Relaxed structures: Pd6GeSi2

One point defect at a time was put into Pd6GeSi2: Si vacancy (site 1 of 2); N interstitial. The perfect cell has 27 atoms. Its lattice was held, and the atoms relaxed.

Pd6GeSi2 (P3), relaxed in PBE (VASP):
{"group": "P3", "cell": {"a": 6.636, "c": 3.488}, "sites": [["Ge", "1a", 0, 0, 0.9967], ["Pd", "3d", 0.0744, 0.3606, 0.5005], ["Pd", "3d", 0.4038, 0.3284, 0.0005], ["Si", "1b", "1/3", "2/3", 0.9998], ["Si", "1c", "2/3", "1/3", 0.5004]]}

A neutral Si vacancy (site 1 of 2) in Pd6GeSi2 (P3), 27-atom cell, relaxed in PBE (VASP):
{"group": "R3", "cell": {"a": 11.493, "c": 10.465}, "sites": [["Ge", "9b", 0.0107, 0.6706, 0.6573], ["Pd", "9b", 0.0673, 0.8773, 0.1673], ["Pd", "9b", 0.068, 0.8935, 0.5127], ["Pd", "9b", 0.0764, 0.8659, 0.8214], ["Pd", "9b", 0.1704, 0.4079, 0.3431], ["Pd", "9b", 0.1708, 0.4277, 0.6539], ["Pd", "9b", 0.1779, 0.4202, 0.004], ["Si", "3a", 0, 0, 0.3282], ["Si", "3a", 0, 0, 0.6927], ["Si", "9b", 0.0031, 0.3243, 0.1666]]}

A neutral N interstitial in Pd6GeSi2 (P3), 27-atom cell, relaxed in PBE (VASP):
{"group": "R3", "cell": {"a": 11.493, "c": 10.465}, "sites": [["Ge", "9b", 0.0028, 0.6674, 0.9938], ["N", "3a", 0, 0, 0.8202], ["Pd", "9b", 0.0665, 0.8796, 0.1525], ["Pd", "9b", 0.0697, 0.8795, 0.504], ["Pd", "9b", 0.0771, 0.8518, 0.8259], ["Pd", "9b", 0.17, 0.4138, 0.3329], ["Pd", "9b", 0.1701, 0.4226, 0.6508], ["Pd", "9b", 0.1774, 0.4278, 0.9975], ["Si", "3a", 0, 0, 0.3309], ["Si", "3a", 0, 0, 0.6516], ["Si", "3a", 0, 0, 0.9901], ["Si", "9b", 0.0051, 0.327, 0.1605]]}
